Computed properties of GeFeH2 (Cmmm)

GeFeH2 was derived from TiFeH2 (P2/m) by relaxing it anew from a structure of space group P2/m, then replacing Ti by Ge.

How was it computed?
PBE: plane-wave DFT (GPAW), gave the structure

Computing times, on virtual CPUs of a shared server
Method | k-points | One run
PBE (GPAW) | 7×7×6 | 2.9 min on 8 CPUs
One run is the wall time to compute the 16-atom cell from scratch, at fixed geometry with those k-points, plus any analysis of its bands, orbitals and charges, which differs between methods.

A machine-learned potential finds that this structure, once disturbed, distorts and gains at least 368 meV per atom. The density of states is a broadened average over interpolated bands, and can be 20% or more from the value at the Fermi level itself. Bulk GeFeH2 was computed with one antiparallel order, which can lower its symmetry. At its relaxed geometry under PBE, the parallel order ends about 25 meV per magnetic atom higher, and no other order was tried.

Where are the atoms?
The crystal is orthorhombic (Cmmm). Its 16-atom cell in POSCAR format:
GeFeH2
1.0
-0.6802 0 4.7347
4.7824 0 -0.0926
0 6.081 0
H Ge Fe
8 4 4
Direct
0 0 0
0.5 0 0
0 0.5 0.25
0.5 0.5 0
0 0 0.5
0.5 0 0.5
0 0.5 0.75
0.5 0.5 0.5
0.7081 0.7919 0.25
0.2919 0.2081 0.25
0.7081 0.7919 0.75
0.2919 0.2081 0.75
0.7841 0.2841 0
0.2158 0.7158 0
0.7842 0.2842 0.5
0.2159 0.7159 0.5

What does the calculation predict?
Property | PBE
Formation energy (eV/atom) | 0.516
Volume per atom (Å³) | 8.58
Density of states within 0.4 eV of E_F (states/eV per atom) | 0.54

It has no band gap in PBE, and the states at the Fermi level are mainly Fe d. The machine-learned potential MACE-MPA-0 has no result, as it relaxes the crystal to another structure.

What is known of its stability?
In PBE it is unstable against its elements.